Relaxed structures: ScSb3Se4Te2

A uniaxial stress strained ScSb3Se4Te2 along [010]. Positive strain is tensile. Indices refer to the conventional cell of the ordered crystal (Cm). The atoms and the rest of the lattice relaxed, so that the only stress is the imposed one.

ScSb3Se4Te2 (Cm), relaxed in HSE06+D3 (VASP):
{"group": "Cm", "cell": {"a": 20.11, "b": 4.012, "c": 7.263, "beta": 96.31}, "sites": [["Sb", "2a", 0.0762, 0.5, 0.2119], ["Sb", "2a", 0.0942, 0, 0.7007], ["Sb", "2a", 0.3915, 0, 0.8027], ["Sc", "2a", 0.4125, 0.5, 0.2899], ["Se", "2a", 0.1576, 0, 0.4011], ["Se", "2a", 0.1631, 0.5, 0.876], ["Se", "2a", 0.4875, 0, 0.4672], ["Se", "2a", 0.4922, 0.5, 0.0227], ["Te", "2a", 0.3179, 0.5, 0.5853], ["Te", "2a", 0.32, 0, 0.1135]]}

ScSb3Se4Te2 (Cm), -1% uniaxial strain along [010], relaxed in HSE06+D3 (VASP):
{"group": "Cm", "cell": {"a": 20.17, "b": 3.974, "c": 7.284, "beta": 96.05}, "sites": [["Sb", "2a", 0.1086, 0.5, 0.1977], ["Sb", "2a", 0.4056, 0.5, 0.2985], ["Sb", "2a", 0.424, 0, 0.7872], ["Sc", "2a", 0.0874, 0, 0.7108], ["Se", "2a", 0.0078, 0, 0.9775], ["Se", "2a", 0.0126, 0.5, 0.5331], ["Se", "2a", 0.3365, 0, 0.1238], ["Se", "2a", 0.3425, 0.5, 0.5983], ["Te", "2a", 0.18, 0.5, 0.887], ["Te", "2a", 0.1822, 0, 0.4153]]}

ScSb3Se4Te2 (Cm), -1% uniaxial strain along [010], relaxed in rev-vdW-DF2 (VASP):
{"group": "Cm", "cell": {"a": 19.699, "b": 4.022, "c": 7.233, "beta": 96.12}, "sites": [["Sb", "2a", 0.0818, 0.5, 0.2029], ["Sb", "2a", 0.0931, 0, 0.6985], ["Sb", "2a", 0.3901, 0, 0.802], ["Sc", "2a", 0.4099, 0.5, 0.2939], ["Se", "2a", 0.1654, 0, 0.3953], ["Se", "2a", 0.1671, 0.5, 0.8842], ["Se", "2a", 0.4869, 0, 0.4734], ["Se", "2a", 0.4913, 0.5, 0.017], ["Te", "2a", 0.3116, 0.5, 0.5829], ["Te", "2a", 0.3155, 0, 0.1208]]}

ScSb3Se4Te2 (Cm), -1% uniaxial strain along [010], relaxed in r2SCAN+D3(BJ) (VASP):
{"group": "Cm", "cell": {"a": 19.948, "b": 3.993, "c": 7.265, "beta": 96.01}, "sites": [["Sb", "2a", 0.1089, 0.5, 0.1968], ["Sb", "2a", 0.4058, 0.5, 0.3002], ["Sb", "2a", 0.4217, 0, 0.7919], ["Sc", "2a", 0.0889, 0, 0.7086], ["Se", "2a", 0.008, 0, 0.979], ["Se", "2a", 0.0127, 0.5, 0.5321], ["Se", "2a", 0.3354, 0, 0.121], ["Se", "2a", 0.3393, 0.5, 0.6012], ["Te", "2a", 0.1821, 0.5, 0.8845], ["Te", "2a", 0.1845, 0, 0.414]]}

ScSb3Se4Te2 (Cm), -2% uniaxial strain along [010], relaxed in HSE06+D3 (VASP):
{"group": "Cm", "cell": {"a": 20.236, "b": 3.934, "c": 7.306, "beta": 95.78}, "sites": [["Sb", "2a", 0.1088, 0.5, 0.1981], ["Sb", "2a", 0.4054, 0.5, 0.2976], ["Sb", "2a", 0.4242, 0, 0.7862], ["Sc", "2a", 0.0874, 0, 0.7117], ["Se", "2a", 0.0077, 0, 0.9777], ["Se", "2a", 0.0128, 0.5, 0.5333], ["Se", "2a", 0.3361, 0, 0.1237], ["Se", "2a", 0.3427, 0.5, 0.5976], ["Te", "2a", 0.18, 0.5, 0.8875], ["Te", "2a", 0.1823, 0, 0.4158]]}

ScSb3Se4Te2 (Cm), -2% uniaxial strain along [010], relaxed in rev-vdW-DF2 (VASP):
{"group": "Cm", "cell": {"a": 19.764, "b": 3.981, "c": 7.252, "beta": 95.81}, "sites": [["Sb", "2a", 0.11, 0.5, 0.1981], ["Sb", "2a", 0.4068, 0.5, 0.3009], ["Sb", "2a", 0.4183, 0, 0.7964], ["Sc", "2a", 0.09, 0, 0.7067], ["Se", "2a", 0.0087, 0, 0.9834], ["Se", "2a", 0.0131, 0.5, 0.5267], ["Se", "2a", 0.3328, 0, 0.1157], ["Se", "2a", 0.3347, 0.5, 0.6044], ["Te", "2a", 0.1845, 0.5, 0.8794], ["Te", "2a", 0.1884, 0, 0.4175]]}

ScSb3Se4Te2 (Cm), -2% uniaxial strain along [010], relaxed in r2SCAN+D3(BJ) (VASP):
{"group": "Cm", "cell": {"a": 20.012, "b": 3.952, "c": 7.287, "beta": 95.72}, "sites": [["Sb", "2a", 0.1091, 0.5, 0.1971], ["Sb", "2a", 0.4056, 0.5, 0.2993], ["Sb", "2a", 0.4219, 0, 0.7909], ["Sc", "2a", 0.0888, 0, 0.7093], ["Se", "2a", 0.0079, 0, 0.9792], ["Se", "2a", 0.0128, 0.5, 0.5324], ["Se", "2a", 0.3351, 0, 0.1209], ["Se", "2a", 0.3395, 0.5, 0.6006], ["Te", "2a", 0.1821, 0.5, 0.8849], ["Te", "2a", 0.1845, 0, 0.4144]]}

ScSb3Se4Te2 (Cm), -3% uniaxial strain along [010], relaxed in HSE06+D3 (VASP):
{"group": "Cm", "cell": {"a": 20.297, "b": 3.894, "c": 7.327, "beta": 95.5}, "sites": [["Sb", "2a", 0.109, 0.5, 0.1985], ["Sb", "2a", 0.4052, 0.5, 0.2968], ["Sb", "2a", 0.4243, 0, 0.7853], ["Sc", "2a", 0.0873, 0, 0.7125], ["Se", "2a", 0.0077, 0, 0.9779], ["Se", "2a", 0.0129, 0.5, 0.5336], ["Se", "2a", 0.3358, 0, 0.1235], ["Se", "2a", 0.3428, 0.5, 0.5969], ["Te", "2a", 0.18, 0.5, 0.888], ["Te", "2a", 0.1823, 0, 0.4163]]}

ScSb3Se4Te2 (Cm), -3% uniaxial strain along [010], relaxed in rev-vdW-DF2 (VASP):
{"group": "Cm", "cell": {"a": 19.828, "b": 3.941, "c": 7.271, "beta": 95.5}, "sites": [["Sb", "2a", 0.1102, 0.5, 0.1982], ["Sb", "2a", 0.4067, 0.5, 0.3003], ["Sb", "2a", 0.4185, 0, 0.7955], ["Sc", "2a", 0.0899, 0, 0.7073], ["Se", "2a", 0.0086, 0, 0.9838], ["Se", "2a", 0.0131, 0.5, 0.5269], ["Se", "2a", 0.3326, 0, 0.1156], ["Se", "2a", 0.3348, 0.5, 0.6041], ["Te", "2a", 0.1845, 0.5, 0.8796], ["Te", "2a", 0.1883, 0, 0.4178]]}

ScSb3Se4Te2 (Cm), -3% uniaxial strain along [010], relaxed in r2SCAN+D3(BJ) (VASP):
{"group": "Cm", "cell": {"a": 20.072, "b": 3.912, "c": 7.31, "beta": 95.43}, "sites": [["Sb", "2a", 0.0779, 0.5, 0.2102], ["Sb", "2a", 0.0945, 0, 0.7016], ["Sb", "2a", 0.3907, 0, 0.8025], ["Sc", "2a", 0.4113, 0.5, 0.2898], ["Se", "2a", 0.1604, 0, 0.4001], ["Se", "2a", 0.1652, 0.5, 0.8793], ["Se", "2a", 0.4871, 0, 0.4672], ["Se", "2a", 0.4922, 0.5, 0.0206], ["Te", "2a", 0.3154, 0.5, 0.585], ["Te", "2a", 0.3179, 0, 0.1146]]}

ScSb3Se4Te2 (Cm), -3% uniaxial strain along [010], other dimensions held, relaxed in HSE06+D3 (VASP):
{"group": "Cm", "cell": {"a": 20.085, "b": 3.894, "c": 7.259, "beta": 96.33}, "sites": [["Sb", "2a", 0.11, 0.5, 0.2019], ["Sb", "2a", 0.4045, 0.5, 0.294], ["Sb", "2a", 0.4232, 0, 0.7851], ["Sc", "2a", 0.088, 0, 0.7131], ["Se", "2a", 0.008, 0, 0.9801], ["Se", "2a", 0.0125, 0.5, 0.5311], ["Se", "2a", 0.334, 0, 0.1161], ["Se", "2a", 0.3406, 0.5, 0.594], ["Te", "2a", 0.1817, 0.5, 0.8912], ["Te", "2a", 0.1848, 0, 0.4224]]}

ScSb3Se4Te2 (Cm), -3% uniaxial strain along [010], other dimensions held, relaxed in rev-vdW-DF2 (VASP):
{"group": "Cm", "cell": {"a": 19.633, "b": 3.941, "c": 7.214, "beta": 96.44}, "sites": [["Sb", "2a", 0.1106, 0.5, 0.2011], ["Sb", "2a", 0.4064, 0.5, 0.2976], ["Sb", "2a", 0.4175, 0, 0.7948], ["Sc", "2a", 0.0906, 0, 0.7082], ["Se", "2a", 0.009, 0, 0.9854], ["Se", "2a", 0.0129, 0.5, 0.5252], ["Se", "2a", 0.3308, 0, 0.1095], ["Se", "2a", 0.3331, 0.5, 0.6007], ["Te", "2a", 0.186, 0.5, 0.8835], ["Te", "2a", 0.1903, 0, 0.4231]]}

ScSb3Se4Te2 (Cm), -3% uniaxial strain along [010], other dimensions held, relaxed in r2SCAN+D3(BJ) (VASP):
{"group": "Cm", "cell": {"a": 19.887, "b": 3.912, "c": 7.244, "beta": 96.31}, "sites": [["Sb", "2a", 0.079, 0.5, 0.2103], ["Sb", "2a", 0.0949, 0, 0.7039], ["Sb", "2a", 0.3901, 0, 0.7995], ["Sc", "2a", 0.4106, 0.5, 0.2894], ["Se", "2a", 0.1621, 0, 0.4028], ["Se", "2a", 0.1667, 0.5, 0.886], ["Se", "2a", 0.4875, 0, 0.4698], ["Se", "2a", 0.4918, 0.5, 0.0184], ["Te", "2a", 0.3134, 0.5, 0.5795], ["Te", "2a", 0.3166, 0, 0.1113]]}
